Computed properties of HfMgZn4 (F-43m)

This crystal was modelled from MgZn2 (Fd-3m) by making a 1 + 1 superlattice of Mg and Hf (001) planes.

PBE: plane-wave DFT (VASP), gave the structure
PET-MAD-S 1.6: machine-learned potential, relaxed for itself
r2SCAN: meta-GGA DFT (GPAW), at the PBE geometry

Computing times, on virtual CPUs of a shared server
Method | k-points | One run
PBE (VASP) | 9×9×9 | not given
r2SCAN (GPAW) | 9×9×9 | 5.8 min on 2 CPUs
PET-MAD-S 1.6 | n/a | under 1 s on 1 CPU
One run is the wall time to compute the 6-atom cell from scratch, at fixed geometry with those k-points, plus any analysis of its bands, orbitals and charges, which differs between methods.

The density of states is a broadened average over interpolated bands, and can be 20% or more from the value at the Fermi level itself. The orbitals' densities at the program's own Fermi level add up to more than the PBE density of states. Two such values in three are over 10% too low, and some by half.

The crystal is cubic (F-43m). Its primitive cell in JSON:
{"lattice_angstrom": [[5.2026, 0.0, 0.0], [0.0, 5.2026, 0.0], [2.6013, 2.6013, 3.6788]], "species": ["Hf", "Mg", "Zn", "Zn", "Zn", "Zn"], "fractional": [[0.25, 0.75, 0.5], [0.0, 0.0, 0.0], [0.1284, 0.3761, 0.2477], [0.6239, 0.8716, 0.7523], [0.6239, 0.3761, 0.2477], [0.6239, 0.3761, 0.7523]]}

At 0 K, PET-MAD-S 1.6 finds no imaginary vibration in a supercell of 48 atoms.

Property | PBE | PET-MAD-S 1.6 | r2SCAN
Formation energy (eV/atom) | −0.069 | −0.143 | n/a
Volume per atom (Å³) | 16.60 | 16.11 | n/a
Bulk modulus (GPa) | n/a | 86 | n/a
Density of states within 0.4 eV of E_F (states/eV per atom) | 0.58 | n/a | 0.52

It has no band gap in PBE, and the states at the Fermi level are mainly Hf d and Zn p.